Crystal record: LiSr4Bi3O12 (Im-3m)

This crystal was built from LiBa4Ta3O12 (Im-3m) by replacing Ta by Bi, then replacing Ba by Sr.

Method
HSE06: hybrid DFT (VASP), gave the structure
r2SCAN: meta-GGA DFT (VASP), relaxed for itself
MACE-MPA-0+D3(BJ): machine-learned potential, relaxed for itself

Computing times, on virtual CPUs of a shared Intel Xeon server
Method | k-points | One run
HSE06 (VASP) | 2×2×2 | 4.5 min on 12 CPUs
r2SCAN (VASP) | 4×4×4 | 3.5 min on 2 CPUs
mBJ (VASP) | 4×4×4 | 8.3 min on 1 CPU
TASK (VASP) | 4×4×4 | 5.2 min on 1 CPU
r2SCAN0 (VASP) | 2×2×2 | 2.6 min on 12 CPUs
MACE-MPA-0+D3(BJ) | n/a | under 1 s on 1 CPU
One run is the wall time to compute the 20-atom cell from scratch, at fixed geometry with those k-points, plus any analysis of its bands, orbitals and charges, which differs between methods. Semilocal runs correct the energies, forces and stresses of HSE06 (VASP) for a coarse k-mesh, and a single run's time leaves them out.

A machine-learned potential finds that this structure, once disturbed, distorts and gains at least 90 meV per atom. Spin-orbit coupling is left out of the properties listed below, though the crystal holds Bi. The HSE06 k-mesh is coarse, which can put its gap about 0.05 eV off.

Structure
data_LiSr4Bi3O12
_symmetry_space_group_name_H-M 'Im-3m'
_symmetry_Int_Tables_number 229
_cell_length_a 8.33
_cell_length_b 8.33
_cell_length_c 8.33
_cell_angle_alpha 90
_cell_angle_beta 90
_cell_angle_gamma 90
loop_
_atom_site_label
_atom_site_fract_x
_atom_site_fract_y
_atom_site_fract_z
Li1 0 0 0
O1 0 0.25 0.5
O2 0 0 0.2608
Sr1 0.25 0.25 0.25
Bi1 0 0 0.5

Properties
Method | Band gap (eV) | Formation energy (eV/atom) | Volume per atom (Å³) | Bulk modulus (GPa)
HSE06 | 2.22 | −1.770 | 14.45 | n/a
r2SCAN | 1.08 | −1.958 | 14.56 | n/a
MACE-MPA-0+D3(BJ) | n/a | −1.978 | 14.68 | 94

In HSE06 the valence edge is mainly O p; the conduction edge is mainly O p and Bi s. r2SCAN0 typically makes a semiconductor's gap 0.7 eV too wide. The hybrid r2SCAN0 in the program VASP disagrees on the band gap, giving 3.10 eV.

Stability
At 0 K, MACE-MPA-0+D3(BJ) finds it unstable, with imaginary vibration at the zone centre (down to 190i cm⁻¹).